Crystal record: Sr2Cu3Ge (R-3m)

This crystal was built from Sr2Pd3Ge (R-3m) by replacing Pd by Cu.

PBEsol: plane-wave DFT (our DFT code), gave the structure
SevenNet-l3i5: machine-learned potential, relaxed for itself

Computing times, on virtual CPUs of a shared AMD EPYC server
Method | k-points | One run
PBEsol (our DFT code) | 8×8×8 | 32 s on 1 CPU
r2SCAN (our DFT code) | 8×8×8 | 63 s on 1 CPU
rMS-RPBEl (VASP) | 8×8×8 | not given
HSE06 (our DFT code) | 7×7×7 | 53 s on 6 CPUs
HISS (our DFT code) | 7×7×7 | 53 s on 6 CPUs
SevenNet-l3i5 | n/a | under 1 s on 1 CPU
One run is the wall time to compute the 6-atom cell from scratch, at fixed geometry with those k-points, plus any analysis of its bands, orbitals and charges, which differs between methods.

A machine-learned potential finds that this structure, once disturbed, distorts and gains at least 40 meV per atom. The plasma energy is the unscreened one, from the bands' slopes on the Fermi surface, which was sampled on a fine grid of its own, and not on the k-mesh. It is not the plasmon's energy, which is shifted by transitions between bands. Among metals that have been measured, Drude fits to optical data mostly come within 10% of such values for simple and noble metals. They are up to about 40% lower for transition metals and their compounds, and lower still for strongly correlated ones. The mean over directions is a root mean square. The product ρλ of resistivity and mean free path follows from the Fermi surface alone, which was sampled on a fine grid of its own, and not on the k-mesh. It assumes one mean free path λ for all electrons, and gives neither ρ nor λ by itself. The smaller it is, the less resistivity a thin film's or wire's surfaces add. As a guide to real films it is rough: among metals that have been measured, fits to resistivity against thickness match it for some, and are larger for most, at times tenfold. The mean over directions is a harmonic one, and can be far from the value in any one direction: here the values in the basal plane and along c differ by a factor of up to 1.6.

Method | Formation energy (eV/atom) | Volume per atom (Å³) | Drude plasma energy (mean over directions), in eV | Resistivity times mean free path, ρλ (mean over directions), in 10⁻¹⁶ Ω m²
PBEsol | −0.104 | 19.08 | 4.82 | 13.7
SevenNet-l3i5 | −0.127 | 20.07 | n/a | n/a

It has no band gap in PBEsol. It has none in HSE06 or HISS either.

At 0 K, PBEsol finds no imaginary vibration at the zone centre, though SevenNet-l3i5 finds a vibration that is very soft or unstable.

The crystal is trigonal (R-3m). Its primitive cell in JSON:
{"lattice_angstrom": [[2.7556, 1.5909, 4.3525], [-2.7556, 1.5909, 4.3525], [0.0, -3.1819, 4.3525]], "species": ["Ge", "Sr", "Sr", "Cu", "Cu", "Cu"], "fractional": [[0.0, 0.0, 0.0], [0.3743, 0.3743, 0.3743], [0.6257, 0.6257, 0.6257], [0.0, 0.0, 0.5], [0.5, 0.0, 0.0], [0.0, 0.5, 0.0]]}